Relaxed structures: In4Al2P3Sb3

A uniaxial stress strained In4Al2P3Sb3 along [0001]. Positive strain is tensile. Indices refer to the conventional cell of the ordered crystal (P3m1). The atoms and the rest of the lattice relaxed, so that the only stress is the imposed one.

In4Al2P3Sb3 (P3m1), relaxed in PBE (CP2K):
{"group": "P3m1", "cell": {"a": 4.365, "c": 21.405}, "sites": [["Al", "1a", 0, 0, 0.5085], ["Al", "1c", "2/3", "1/3", 0.6775], ["In", "1a", 0, 0, 0.9846], ["In", "1b", "1/3", "2/3", 0.3313], ["In", "1b", "1/3", "2/3", 0.826], ["In", "1c", "2/3", "1/3", 0.1735], ["P", "1b", "1/3", "2/3", 0.9473], ["P", "1c", "2/3", "1/3", 0.2938], ["P", "1c", "2/3", "1/3", 0.7887], ["Sb", "1a", 0, 0, 0.1186], ["Sb", "1a", 0, 0, 0.6344], ["Sb", "1b", "1/3", "2/3", 0.4658]]}

In4Al2P3Sb3 (P3m1), +0.75% uniaxial strain along [0001], relaxed in PBEsol (VASP):
{"group": "P3m1", "cell": {"a": 4.292, "c": 21.24}, "sites": [["Al", "1a", 0, 0, 0.5081], ["Al", "1c", "2/3", "1/3", 0.6784], ["In", "1a", 0, 0, 0.9851], ["In", "1b", "1/3", "2/3", 0.3307], ["In", "1b", "1/3", "2/3", 0.8272], ["In", "1c", "2/3", "1/3", 0.1734], ["P", "1b", "1/3", "2/3", 0.9479], ["P", "1c", "2/3", "1/3", 0.293], ["P", "1c", "2/3", "1/3", 0.7899], ["Sb", "1a", 0, 0, 0.1182], ["Sb", "1a", 0, 0, 0.634], ["Sb", "1b", "1/3", "2/3", 0.4641]]}

In4Al2P3Sb3 (P3m1), +0.75% uniaxial strain along [0001], relaxed in r2SCAN (VASP):
{"group": "P3m1", "cell": {"a": 4.309, "c": 21.335}, "sites": [["Al", "1a", 0, 0, 0.5083], ["Al", "1c", "2/3", "1/3", 0.6783], ["In", "1a", 0, 0, 0.9851], ["In", "1b", "1/3", "2/3", 0.331], ["In", "1b", "1/3", "2/3", 0.8269], ["In", "1c", "2/3", "1/3", 0.1734], ["P", "1b", "1/3", "2/3", 0.9476], ["P", "1c", "2/3", "1/3", 0.293], ["P", "1c", "2/3", "1/3", 0.7893], ["Sb", "1a", 0, 0, 0.1183], ["Sb", "1a", 0, 0, 0.6341], ["Sb", "1b", "1/3", "2/3", 0.4647]]}

In4Al2P3Sb3 (P3m1), +0.75% uniaxial strain along [0001], relaxed in PBE (CP2K):
{"group": "P3m1", "cell": {"a": 4.358, "c": 21.564}, "sites": [["Al", "1a", 0, 0, 0.5087], ["Al", "1c", "2/3", "1/3", 0.6777], ["In", "1a", 0, 0, 0.9848], ["In", "1b", "1/3", "2/3", 0.3316], ["In", "1b", "1/3", "2/3", 0.8262], ["In", "1c", "2/3", "1/3", 0.1738], ["P", "1b", "1/3", "2/3", 0.947], ["P", "1c", "2/3", "1/3", 0.2936], ["P", "1c", "2/3", "1/3", 0.7884], ["Sb", "1a", 0, 0, 0.1184], ["Sb", "1a", 0, 0, 0.6342], ["Sb", "1b", "1/3", "2/3", 0.4656]]}

In4Al2P3Sb3 (P3m1), +1.5% uniaxial strain along [0001], relaxed in PBEsol (VASP):
{"group": "P3m1", "cell": {"a": 4.284, "c": 21.398}, "sites": [["Al", "1a", 0, 0, 0.5083], ["Al", "1c", "2/3", "1/3", 0.6786], ["In", "1a", 0, 0, 0.9854], ["In", "1b", "1/3", "2/3", 0.3309], ["In", "1b", "1/3", "2/3", 0.8274], ["In", "1c", "2/3", "1/3", 0.1736], ["P", "1b", "1/3", "2/3", 0.9476], ["P", "1c", "2/3", "1/3", 0.2928], ["P", "1c", "2/3", "1/3", 0.7896], ["Sb", "1a", 0, 0, 0.118], ["Sb", "1a", 0, 0, 0.6338], ["Sb", "1b", "1/3", "2/3", 0.4639]]}

In4Al2P3Sb3 (P3m1), +1.5% uniaxial strain along [0001], relaxed in r2SCAN (VASP):
{"group": "P3m1", "cell": {"a": 4.302, "c": 21.494}, "sites": [["Al", "1a", 0, 0, 0.5086], ["Al", "1c", "2/3", "1/3", 0.6785], ["In", "1a", 0, 0, 0.9853], ["In", "1b", "1/3", "2/3", 0.3313], ["In", "1b", "1/3", "2/3", 0.8271], ["In", "1c", "2/3", "1/3", 0.1736], ["P", "1b", "1/3", "2/3", 0.9473], ["P", "1c", "2/3", "1/3", 0.2928], ["P", "1c", "2/3", "1/3", 0.789], ["Sb", "1a", 0, 0, 0.1181], ["Sb", "1a", 0, 0, 0.6339], ["Sb", "1b", "1/3", "2/3", 0.4645]]}

In4Al2P3Sb3 (P3m1), +1.5% uniaxial strain along [0001], relaxed in PBE (CP2K):
{"group": "P3m1", "cell": {"a": 4.352, "c": 21.724}, "sites": [["Al", "1a", 0, 0, 0.509], ["Al", "1c", "2/3", "1/3", 0.6779], ["In", "1a", 0, 0, 0.9849], ["In", "1b", "1/3", "2/3", 0.3319], ["In", "1b", "1/3", "2/3", 0.8263], ["In", "1c", "2/3", "1/3", 0.1739], ["P", "1b", "1/3", "2/3", 0.9467], ["P", "1c", "2/3", "1/3", 0.2933], ["P", "1c", "2/3", "1/3", 0.7881], ["Sb", "1a", 0, 0, 0.1183], ["Sb", "1a", 0, 0, 0.6341], ["Sb", "1b", "1/3", "2/3", 0.4656]]}

In4Al2P3Sb3 (P3m1), +2.25% uniaxial strain along [0001], relaxed in PBEsol (VASP):
{"group": "P3m1", "cell": {"a": 4.278, "c": 21.557}, "sites": [["Al", "1a", 0, 0, 0.5086], ["Al", "1c", "2/3", "1/3", 0.6788], ["In", "1a", 0, 0, 0.9856], ["In", "1b", "1/3", "2/3", 0.3311], ["In", "1b", "1/3", "2/3", 0.8276], ["In", "1c", "2/3", "1/3", 0.1739], ["P", "1b", "1/3", "2/3", 0.9474], ["P", "1c", "2/3", "1/3", 0.2925], ["P", "1c", "2/3", "1/3", 0.7894], ["Sb", "1a", 0, 0, 0.1179], ["Sb", "1a", 0, 0, 0.6336], ["Sb", "1b", "1/3", "2/3", 0.4637]]}

In4Al2P3Sb3 (P3m1), +2.25% uniaxial strain along [0001], relaxed in r2SCAN (VASP):
{"group": "P3m1", "cell": {"a": 4.296, "c": 21.653}, "sites": [["Al", "1a", 0, 0, 0.5088], ["Al", "1c", "2/3", "1/3", 0.6787], ["In", "1a", 0, 0, 0.9854], ["In", "1b", "1/3", "2/3", 0.3315], ["In", "1b", "1/3", "2/3", 0.8273], ["In", "1c", "2/3", "1/3", 0.1738], ["P", "1b", "1/3", "2/3", 0.947], ["P", "1c", "2/3", "1/3", 0.2926], ["P", "1c", "2/3", "1/3", 0.7887], ["Sb", "1a", 0, 0, 0.118], ["Sb", "1a", 0, 0, 0.6338], ["Sb", "1b", "1/3", "2/3", 0.4644]]}

In4Al2P3Sb3 (P3m1), +2.25% uniaxial strain along [0001], relaxed in PBE (CP2K):
{"group": "P3m1", "cell": {"a": 4.345, "c": 21.885}, "sites": [["Al", "1a", 0, 0, 0.5093], ["Al", "1c", "2/3", "1/3", 0.6781], ["In", "1a", 0, 0, 0.985], ["In", "1b", "1/3", "2/3", 0.3322], ["In", "1b", "1/3", "2/3", 0.8264], ["In", "1c", "2/3", "1/3", 0.1742], ["P", "1b", "1/3", "2/3", 0.9464], ["P", "1c", "2/3", "1/3", 0.2932], ["P", "1c", "2/3", "1/3", 0.7878], ["Sb", "1a", 0, 0, 0.1181], ["Sb", "1a", 0, 0, 0.634], ["Sb", "1b", "1/3", "2/3", 0.4655]]}

In4Al2P3Sb3 (P3m1), +2.25% uniaxial strain along [0001], other dimensions held, relaxed in PBEsol (VASP):
{"group": "P3m1", "cell": {"a": 4.299, "c": 21.557}, "sites": [["Al", "1a", 0, 0, 0.5085], ["Al", "1c", "2/3", "1/3", 0.6787], ["In", "1a", 0, 0, 0.9855], ["In", "1b", "1/3", "2/3", 0.331], ["In", "1b", "1/3", "2/3", 0.8275], ["In", "1c", "2/3", "1/3", 0.1737], ["P", "1b", "1/3", "2/3", 0.9475], ["P", "1c", "2/3", "1/3", 0.2925], ["P", "1c", "2/3", "1/3", 0.7894], ["Sb", "1a", 0, 0, 0.1181], ["Sb", "1a", 0, 0, 0.6338], ["Sb", "1b", "1/3", "2/3", 0.4639]]}

In4Al2P3Sb3 (P3m1), +2.25% uniaxial strain along [0001], other dimensions held, relaxed in r2SCAN (VASP):
{"group": "P3m1", "cell": {"a": 4.316, "c": 21.653}, "sites": [["Al", "1a", 0, 0, 0.5087], ["Al", "1c", "2/3", "1/3", 0.6786], ["In", "1a", 0, 0, 0.9854], ["In", "1b", "1/3", "2/3", 0.3314], ["In", "1b", "1/3", "2/3", 0.8271], ["In", "1c", "2/3", "1/3", 0.1736], ["P", "1b", "1/3", "2/3", 0.9471], ["P", "1c", "2/3", "1/3", 0.2926], ["P", "1c", "2/3", "1/3", 0.7888], ["Sb", "1a", 0, 0, 0.1182], ["Sb", "1a", 0, 0, 0.6339], ["Sb", "1b", "1/3", "2/3", 0.4646]]}

In4Al2P3Sb3 (P3m1), +2.25% uniaxial strain along [0001], other dimensions held, relaxed in PBE (CP2K):
{"group": "P3m1", "cell": {"a": 4.365, "c": 21.885}, "sites": [["Al", "1a", 0, 0, 0.5092], ["Al", "1c", "2/3", "1/3", 0.678], ["In", "1a", 0, 0, 0.9849], ["In", "1b", "1/3", "2/3", 0.3321], ["In", "1b", "1/3", "2/3", 0.8263], ["In", "1c", "2/3", "1/3", 0.174], ["P", "1b", "1/3", "2/3", 0.9465], ["P", "1c", "2/3", "1/3", 0.2932], ["P", "1c", "2/3", "1/3", 0.7878], ["Sb", "1a", 0, 0, 0.1183], ["Sb", "1a", 0, 0, 0.6341], ["Sb", "1b", "1/3", "2/3", 0.4656]]}
